Relaxed structures: CoO2

A second layer was laid on a sheet of CoO2, in different stackings. The atoms and the in-plane lattice relaxed, and the threefold axis kept the layers from sliding.

A sheet of CoO2, spin-polarized, relaxed in PBE+D3(BJ) (VASP):
3
Lattice="2.805 0 0 -1.4025 2.4292 0 0 0 14.8613" pbc="T T F"
O 1.402 0.81 6.491
Co 0 0 7.431
O 0 1.619 8.37

A sheet of CoO2, two layers, parallel, O over Co, spin-polarized, relaxed in PBE+D3(BJ) (VASP):
6
Lattice="2.8057 0 0 -1.4028 2.4298 0 0 0 19.7776" pbc="T T F"
O 0 1.62 6.703
Co 1.403 0.81 7.642
O 0 0 8.577
O 1.403 0.81 11.201
Co 0 0 12.136
O 0 1.62 13.075

A sheet of CoO2, two layers, parallel, O over O, spin-polarized, relaxed in PBE+D3(BJ) (VASP):
6
Lattice="2.8055 0 0 -1.4027 2.4296 0 0 0 20.4776" pbc="T T F"
O 0 1.62 6.93
Co 1.403 0.81 7.869
O 0 0 8.805
O 0 0 11.673
Co 0 1.62 12.609
O 1.403 0.81 13.548

A sheet of CoO2, two layers, turned 180°, O over Co, spin-polarized, relaxed in PBE+D3(BJ) (VASP):
6
Lattice="2.8055 0 0 -1.4028 2.4297 0 0 0 19.7776" pbc="T T F"
O 0 1.62 6.715
Co 1.403 0.81 7.654
O 0 0 8.59
O 1.403 0.81 11.188
Co 0 1.62 12.123
O 0 0 13.062

A sheet of CoO2, two layers, turned 180°, O over O, spin-polarized, relaxed in PBE+D3(BJ) (VASP):
6
Lattice="2.8055 0 0 -1.4028 2.4297 0 0 0 20.4776" pbc="T T F"
O 0 1.62 6.928
Co 1.403 0.81 7.868
O 0 0 8.803
O 0 0 11.674
Co 1.403 0.81 12.61
O 0 1.62 13.549
